Crystal record: Ca2HfTaN4 (P2/m)

The starting structure is a calculated one from the Alexandria database (agm004841953).

Structure relaxed by r2SCAN in our DFT code. Relaxed separately: the hybrid HSE06 (our DFT code) and PBEsol (our DFT code).

Computing times, on virtual CPUs of a shared AMD EPYC server
Method | k-points | One run
r2SCAN (our DFT code) | 7×12×7 | 1.9 min on 1 CPU
r2SCAN (VASP) | 7×12×7 | not given
PBEsol (our DFT code) | 7×12×7 | 68 s on 1 CPU
r2SCAN+rVV10 (our DFT code) | 7×12×7 | 81 s on 1 CPU
HSE06 (our DFT code) | 6×10×6 | 91 s on 4 CPUs
One run is the wall time to compute the 8-atom cell from scratch, at fixed geometry with those k-points, plus any analysis of its bands, orbitals and charges, which differs between methods.

The resistivity is only the part that phonons cause in a perfect, ordered crystal, by the Boltzmann equation with harmonic phonons and no thermal expansion. In tests, half of 74 compounds measured 1.1 to 2 times r2SCAN's value, or 1.2 to 2.1 times PBEsol's, in part from their defects. A quarter measured more, carbides often several times as much, and a few about a third less than was computed. Spin-orbit coupling is left out, and can matter with Hf or Ta: in tests with Ta, W, Re, Ir and Pt, leaving it out put the resistivity 4 to 36% low. The mean over directions is the inverse of the mean conductivity, and is near a polycrystal's value. HSE06 tends to make a metal's bands too wide and its moments too large, so a GGA is often nearer to measurement.

data_Ca2HfTaN4
_symmetry_space_group_name_H-M 'P2/m'
_symmetry_Int_Tables_number 10
_cell_length_a 5.576
_cell_length_b 3.217
_cell_length_c 5.854
_cell_angle_alpha 90
_cell_angle_beta 108.43
_cell_angle_gamma 90
loop_
_atom_site_label
_atom_site_fract_x
_atom_site_fract_y
_atom_site_fract_z
N1 0.2456 0 0.7115
N2 0.269 0.5 0.2882
Ca1 0 0 0
Ca2 0.5 0.5 0
Hf1 0 0.5 0.5
Ta1 0.5 0 0.5

Property | r2SCAN | HSE06 | PBEsol
Formation energy (eV/atom) | −1.631 | −1.454 | −1.559
Volume per atom (Å³) | 12.45 | 12.41 | 12.22
Resistivity from phonons at 300 K (mean over directions), in μΩ cm | n/a | n/a | 24.9
Bulk modulus (GPa) | n/a | n/a | 197

It has no band gap in r2SCAN. It has none in HSE06 either.

At 0 K, PBEsol finds no imaginary vibration in a supercell of 128 atoms, though the machine-learned potential MACE-MPA-0 finds a vibration that is very soft or unstable.